Relaxed structures: As2Te3

Biaxial strain was applied to As2Te3 in the (0001) plane. Positive strain is tensile. The atoms and the rest of the lattice relaxed, so that the only stress is the imposed one.

As2Te3 (R-3m), relaxed in r2SCAN+D3(BJ) (our DFT code):
{"group": "R-3m", "cell": {"a": 4.045, "c": 29.683}, "sites": [["As", "6c", 0, 0, 0.3953], ["Te", "3a", 0, 0, 0], ["Te", "6c", 0, 0, 0.2179]]}

As2Te3 (R-3m), relaxed in rVV10 (our DFT code):
{"group": "R-3m", "cell": {"a": 4.168, "c": 29.432}, "sites": [["As", "6c", 0, 0, 0.3975], ["Te", "3a", 0, 0, 0], ["Te", "6c", 0, 0, 0.2145]]}

As2Te3 (R-3m), relaxed in BEEF-vdW (VASP):
{"group": "R-3m", "cell": {"a": 4.126, "c": 30.462}, "sites": [["As", "6c", 0, 0, 0.3951], ["Te", "3a", 0, 0, 0], ["Te", "6c", 0, 0, 0.2188]]}

As2Te3 (R-3m), -1.6% biaxial strain in the (0001) plane, relaxed in r2SCAN+D3(BJ) (our DFT code):
{"group": "R-3m", "cell": {"a": 3.98, "c": 30.24}, "sites": [["As", "6c", 0, 0, 0.3949], ["Te", "3a", 0, 0, 0], ["Te", "6c", 0, 0, 0.2185]]}

As2Te3 (R-3m), -1.6% biaxial strain in the (0001) plane, relaxed in rVV10 (our DFT code):
{"group": "R-3m", "cell": {"a": 4.101, "c": 30.012}, "sites": [["As", "6c", 0, 0, 0.397], ["Te", "3a", 0, 0, 0], ["Te", "6c", 0, 0, 0.2153]]}

As2Te3 (R-3m), -1.6% biaxial strain in the (0001) plane, relaxed in LDA (VASP):
{"group": "R-3m", "cell": {"a": 3.97, "c": 28.761}, "sites": [["As", "6c", 0, 0, 0.3969], ["Te", "3a", 0, 0, 0], ["Te", "6c", 0, 0, 0.2135]]}

As2Te3 (R-3m), -1.6% biaxial strain in the (0001) plane, relaxed in BEEF-vdW (VASP):
{"group": "R-3m", "cell": {"a": 4.06, "c": 31.076}, "sites": [["As", "6c", 0, 0, 0.3946], ["Te", "3a", 0, 0, 0], ["Te", "6c", 0, 0, 0.2196]]}

As2Te3 (R-3m), -1.6% biaxial strain in the (0001) plane, relaxed in r2SCAN+rVV10 (VASP):
{"group": "R-3m", "cell": {"a": 3.989, "c": 30.347}, "sites": [["As", "6c", 0, 0, 0.3948], ["Te", "3a", 0, 0, 0], ["Te", "6c", 0, 0, 0.2186]]}

As2Te3 (R-3m), -1.6% biaxial strain in the (0001) plane, relaxed in HSE06+D3(BJ) (our DFT code):
{"group": "R-3m", "cell": {"a": 3.919, "c": 28.906}, "sites": [["As", "6c", 0, 0, 0.3965], ["Te", "3a", 0, 0, 0], ["Te", "6c", 0, 0, 0.2149]]}

As2Te3 (R-3m), -0.8% biaxial strain in the (0001) plane, relaxed in r2SCAN+D3(BJ) (our DFT code):
{"group": "R-3m", "cell": {"a": 4.013, "c": 29.962}, "sites": [["As", "6c", 0, 0, 0.3951], ["Te", "3a", 0, 0, 0], ["Te", "6c", 0, 0, 0.2182]]}

As2Te3 (R-3m), -0.8% biaxial strain in the (0001) plane, relaxed in rVV10 (our DFT code):
{"group": "R-3m", "cell": {"a": 4.135, "c": 29.711}, "sites": [["As", "6c", 0, 0, 0.3972], ["Te", "3a", 0, 0, 0], ["Te", "6c", 0, 0, 0.2149]]}

As2Te3 (R-3m), -0.8% biaxial strain in the (0001) plane, relaxed in LDA (VASP):
{"group": "R-3m", "cell": {"a": 4.002, "c": 28.491}, "sites": [["As", "6c", 0, 0, 0.3971], ["Te", "3a", 0, 0, 0], ["Te", "6c", 0, 0, 0.2132]]}

As2Te3 (R-3m), -0.8% biaxial strain in the (0001) plane, relaxed in BEEF-vdW (VASP):
{"group": "R-3m", "cell": {"a": 4.093, "c": 30.771}, "sites": [["As", "6c", 0, 0, 0.3949], ["Te", "3a", 0, 0, 0], ["Te", "6c", 0, 0, 0.2192]]}

As2Te3 (R-3m), -0.8% biaxial strain in the (0001) plane, relaxed in r2SCAN+rVV10 (VASP):
{"group": "R-3m", "cell": {"a": 4.022, "c": 30.058}, "sites": [["As", "6c", 0, 0, 0.395], ["Te", "3a", 0, 0, 0], ["Te", "6c", 0, 0, 0.2183]]}

As2Te3 (R-3m), -0.8% biaxial strain in the (0001) plane, relaxed in HSE06+D3(BJ) (our DFT code):
{"group": "R-3m", "cell": {"a": 3.95, "c": 28.632}, "sites": [["As", "6c", 0, 0, 0.3968], ["Te", "3a", 0, 0, 0], ["Te", "6c", 0, 0, 0.2144]]}

As2Te3 (R-3m), +0.8% biaxial strain in the (0001) plane, relaxed in r2SCAN+D3(BJ) (our DFT code):
{"group": "R-3m", "cell": {"a": 4.077, "c": 29.387}, "sites": [["As", "6c", 0, 0, 0.3955], ["Te", "3a", 0, 0, 0], ["Te", "6c", 0, 0, 0.2174]]}

As2Te3 (R-3m), +0.8% biaxial strain in the (0001) plane, relaxed in rVV10 (our DFT code):
{"group": "R-3m", "cell": {"a": 4.201, "c": 29.149}, "sites": [["As", "6c", 0, 0, 0.3977], ["Te", "3a", 0, 0, 0], ["Te", "6c", 0, 0, 0.2142]]}

As2Te3 (R-3m), +0.8% biaxial strain in the (0001) plane, relaxed in LDA (VASP):
{"group": "R-3m", "cell": {"a": 4.067, "c": 27.959}, "sites": [["As", "6c", 0, 0, 0.3975], ["Te", "3a", 0, 0, 0], ["Te", "6c", 0, 0, 0.2126]]}

As2Te3 (R-3m), +0.8% biaxial strain in the (0001) plane, relaxed in BEEF-vdW (VASP):
{"group": "R-3m", "cell": {"a": 4.159, "c": 30.136}, "sites": [["As", "6c", 0, 0, 0.3955], ["Te", "3a", 0, 0, 0], ["Te", "6c", 0, 0, 0.2183]]}

As2Te3 (R-3m), +0.8% biaxial strain in the (0001) plane, relaxed in r2SCAN+rVV10 (VASP):
{"group": "R-3m", "cell": {"a": 4.087, "c": 29.468}, "sites": [["As", "6c", 0, 0, 0.3954], ["Te", "3a", 0, 0, 0], ["Te", "6c", 0, 0, 0.2175]]}

As2Te3 (R-3m), +0.8% biaxial strain in the (0001) plane, relaxed in HSE06+D3(BJ) (our DFT code):
{"group": "R-3m", "cell": {"a": 4.014, "c": 28.14}, "sites": [["As", "6c", 0, 0, 0.3971], ["Te", "3a", 0, 0, 0], ["Te", "6c", 0, 0, 0.2139]]}

As2Te3 (R-3m), +1.6% biaxial strain in the (0001) plane, relaxed in r2SCAN+D3(BJ) (our DFT code):
{"group": "R-3m", "cell": {"a": 4.11, "c": 29.081}, "sites": [["As", "6c", 0, 0, 0.3958], ["Te", "3a", 0, 0, 0], ["Te", "6c", 0, 0, 0.217]]}

As2Te3 (R-3m), +1.6% biaxial strain in the (0001) plane, relaxed in rVV10 (our DFT code):
{"group": "R-3m", "cell": {"a": 4.235, "c": 28.873}, "sites": [["As", "6c", 0, 0, 0.398], ["Te", "3a", 0, 0, 0], ["Te", "6c", 0, 0, 0.2139]]}

As2Te3 (R-3m), +1.6% biaxial strain in the (0001) plane, relaxed in LDA (VASP):
{"group": "R-3m", "cell": {"a": 4.099, "c": 27.707}, "sites": [["As", "6c", 0, 0, 0.3977], ["Te", "3a", 0, 0, 0], ["Te", "6c", 0, 0, 0.2123]]}

As2Te3 (R-3m), +1.6% biaxial strain in the (0001) plane, relaxed in BEEF-vdW (VASP):
{"group": "R-3m", "cell": {"a": 4.192, "c": 29.803}, "sites": [["As", "6c", 0, 0, 0.3958], ["Te", "3a", 0, 0, 0], ["Te", "6c", 0, 0, 0.2178]]}

As2Te3 (R-3m), +1.6% biaxial strain in the (0001) plane, relaxed in r2SCAN+rVV10 (VASP):
{"group": "R-3m", "cell": {"a": 4.119, "c": 29.15}, "sites": [["As", "6c", 0, 0, 0.3957], ["Te", "3a", 0, 0, 0], ["Te", "6c", 0, 0, 0.217]]}

As2Te3 (R-3m), +1.6% biaxial strain in the (0001) plane, relaxed in HSE06+D3(BJ) (our DFT code):
{"group": "R-3m", "cell": {"a": 4.046, "c": 27.914}, "sites": [["As", "6c", 0, 0, 0.3972], ["Te", "3a", 0, 0, 0], ["Te", "6c", 0, 0, 0.2138]]}

As2Te3 (R-3m), +1.6% biaxial strain in the (0001) plane, other dimensions held, relaxed in r2SCAN+D3(BJ) (our DFT code):
{"group": "R-3m", "cell": {"a": 4.11, "c": 29.686}, "sites": [["As", "6c", 0, 0, 0.3949], ["Te", "3a", 0, 0, 0], ["Te", "6c", 0, 0, 0.2188]]}

As2Te3 (R-3m), +1.6% biaxial strain in the (0001) plane, other dimensions held, relaxed in rVV10 (our DFT code):
{"group": "R-3m", "cell": {"a": 4.235, "c": 29.432}, "sites": [["As", "6c", 0, 0, 0.3974], ["Te", "3a", 0, 0, 0], ["Te", "6c", 0, 0, 0.2153]]}

As2Te3 (R-3m), +1.6% biaxial strain in the (0001) plane, other dimensions held, relaxed in LDA (VASP):
{"group": "R-3m", "cell": {"a": 4.099, "c": 28.223}, "sites": [["As", "6c", 0, 0, 0.3972], ["Te", "3a", 0, 0, 0], ["Te", "6c", 0, 0, 0.2137]]}

As2Te3 (R-3m), +1.6% biaxial strain in the (0001) plane, other dimensions held, relaxed in BEEF-vdW (VASP):
{"group": "R-3m", "cell": {"a": 4.192, "c": 30.466}, "sites": [["As", "6c", 0, 0, 0.3948], ["Te", "3a", 0, 0, 0], ["Te", "6c", 0, 0, 0.2198]]}

As2Te3 (R-3m), +1.6% biaxial strain in the (0001) plane, other dimensions held, relaxed in r2SCAN+rVV10 (VASP):
{"group": "R-3m", "cell": {"a": 4.119, "c": 29.771}, "sites": [["As", "6c", 0, 0, 0.3948], ["Te", "3a", 0, 0, 0], ["Te", "6c", 0, 0, 0.2189]]}

As2Te3 (R-3m), +1.6% biaxial strain in the (0001) plane, other dimensions held, relaxed in HSE06+D3(BJ) (our DFT code):
{"group": "R-3m", "cell": {"a": 4.046, "c": 28.382}, "sites": [["As", "6c", 0, 0, 0.3967], ["Te", "3a", 0, 0, 0], ["Te", "6c", 0, 0, 0.215]]}
